Relaxed structures: ZnO

Biaxial strain was applied to ZnO in the (001) plane. Positive strain is tensile. The atoms and the rest of the lattice relaxed, so that the only stress is the imposed one.

ZnO (F-43m), relaxed in optB88-vdW (SIESTA):
{"group": "F-43m", "cell": {"a": 4.601}, "sites": [["O", "4d", 0.25, 0.25, 0.75], ["Zn", "4a", 0, 0, 0]]}

ZnO (F-43m), +0.75% biaxial strain in the (001) plane, relaxed in r2SCAN+rVV10 (VASP):
{"group": "I-4m2", "cell": {"a": 3.241, "c": 4.497}, "sites": [["O", "2c", 0, 0.5, 0.25], ["Zn", "2a", 0, 0, 0]]}

ZnO (F-43m), +0.75% biaxial strain in the (001) plane, relaxed in optB88-vdW (SIESTA):
{"group": "I-4m2", "cell": {"a": 3.278, "c": 4.548}, "sites": [["O", "2c", 0, 0.5, 0.25], ["Zn", "2a", 0, 0, 0]]}

ZnO (F-43m), +1.5% biaxial strain in the (001) plane, relaxed in r2SCAN+rVV10 (VASP):
{"group": "I-4m2", "cell": {"a": 3.265, "c": 4.441}, "sites": [["O", "2d", 0, 0.5, 0.75], ["Zn", "2a", 0, 0, 0]]}

ZnO (F-43m), +1.5% biaxial strain in the (001) plane, relaxed in optB88-vdW (SIESTA):
{"group": "I-4m2", "cell": {"a": 3.302, "c": 4.499}, "sites": [["O", "2c", 0, 0.5, 0.25], ["Zn", "2a", 0, 0, 0]]}

ZnO (F-43m), +2.25% biaxial strain in the (001) plane, relaxed in PBEsol (Quantum ESPRESSO):
{"group": "I-4m2", "cell": {"a": 3.29, "c": 4.385}, "sites": [["O", "2d", 0, 0.5, 0.75], ["Zn", "2a", 0, 0, 0]]}

ZnO (F-43m), +2.25% biaxial strain in the (001) plane, relaxed in RPBE (VASP):
{"group": "I-4m2", "cell": {"a": 3.386, "c": 4.528}, "sites": [["O", "2c", 0, 0.5, 0.25], ["Zn", "2a", 0, 0, 0]]}

ZnO (F-43m), +2.25% biaxial strain in the (001) plane, relaxed in r2SCAN+rVV10 (VASP):
{"group": "I-4m2", "cell": {"a": 3.289, "c": 4.381}, "sites": [["O", "2c", 0, 0.5, 0.25], ["Zn", "2a", 0, 0, 0]]}

ZnO (F-43m), +2.25% biaxial strain in the (001) plane, relaxed in optB88-vdW (SIESTA):
{"group": "I-4m2", "cell": {"a": 3.327, "c": 4.443}, "sites": [["O", "2d", 0, 0.5, 0.75], ["Zn", "2a", 0, 0, 0]]}

ZnO (F-43m), +2.25% biaxial strain in the (001) plane, other dimensions held, relaxed in PBEsol (Quantum ESPRESSO):
{"group": "I-4m2", "cell": {"a": 3.29, "c": 4.551}, "sites": [["O", "2d", 0, 0.5, 0.75], ["Zn", "2a", 0, 0, 0]]}

ZnO (F-43m), +2.25% biaxial strain in the (001) plane, other dimensions held, relaxed in RPBE (VASP):
{"group": "I-4m2", "cell": {"a": 3.386, "c": 4.683}, "sites": [["O", "2c", 0, 0.5, 0.25], ["Zn", "2a", 0, 0, 0]]}

ZnO (F-43m), +2.25% biaxial strain in the (001) plane, other dimensions held, relaxed in r2SCAN+rVV10 (VASP):
{"group": "I-4m2", "cell": {"a": 3.289, "c": 4.549}, "sites": [["O", "2c", 0, 0.5, 0.25], ["Zn", "2a", 0, 0, 0]]}

ZnO (F-43m), +2.25% biaxial strain in the (001) plane, other dimensions held, relaxed in optB88-vdW (SIESTA):
{"group": "I-4m2", "cell": {"a": 3.327, "c": 4.601}, "sites": [["O", "2d", 0, 0.5, 0.75], ["Zn", "2a", 0, 0, 0]]}
